Relaxed structures: RuGe

Films of RuGe with (001) faces were cut to different thicknesses. Each has the bulk's composition, and bare surfaces. The in-plane lattice was held at the bulk's, and all atoms relaxed.

The (001) surface of RuGe (P213), 4.8 Å film, relaxed in PBEsol (GPAW):
8
Lattice="4.8296 0 0 0 4.8296 0 0 0 16.5782" pbc="T T F"
Ge 0.001 2.794 6.759
Ge 2.415 4.45 6.76
Ru 0 0.392 7.429
Ru 2.414 2.022 7.425
Ru 2.415 4.437 9.15
Ru 4.829 2.807 9.153
Ge 0 0.379 9.818
Ge 2.416 2.036 9.82

The (001) surface of RuGe (P213), 7.2 Å film, relaxed in PBEsol (GPAW):
12
Lattice="4.8296 0 0 0 4.8296 0 0 0 18.9936" pbc="T T F"
Ge 2.735 0.456 6.632
Ru 2.02 2.865 6.777
Ge 4.457 2.932 7.339
Ru 0.481 0.569 7.701
Ru 2.998 4.299 8.96
Ge 1.988 1.956 9.061
Ge 0.427 4.371 9.933
Ru 4.247 1.885 10.034
Ru 1.934 2.983 11.293
Ge 2.788 0.517 11.654
Ru 0.394 0.45 12.217
Ge 4.51 2.87 12.362

The (001) surface of RuGe (P213), 9.7 Å film, relaxed in PBEsol (GPAW):
16
Lattice="4.8296 0 0 0 4.8296 0 0 0 21.4091" pbc="T T F"
Ge 2.744 0.478 6.672
Ru 2.009 2.885 6.79
Ge 4.445 2.966 7.301
Ru 0.445 0.6 7.683
Ru 2.997 4.296 8.991
Ge 1.996 1.961 9.059
Ge 0.439 4.394 9.915
Ru 4.244 1.854 10.081
Ru 1.829 2.976 11.328
Ge 2.853 0.436 11.494
Ru 0.583 0.534 12.418
Ge 4.411 2.869 12.35
Ru 2.86 4.229 13.726
Ge 2.03 1.864 14.108
Ru 4.424 1.944 14.619
Ge 0.329 4.352 14.738
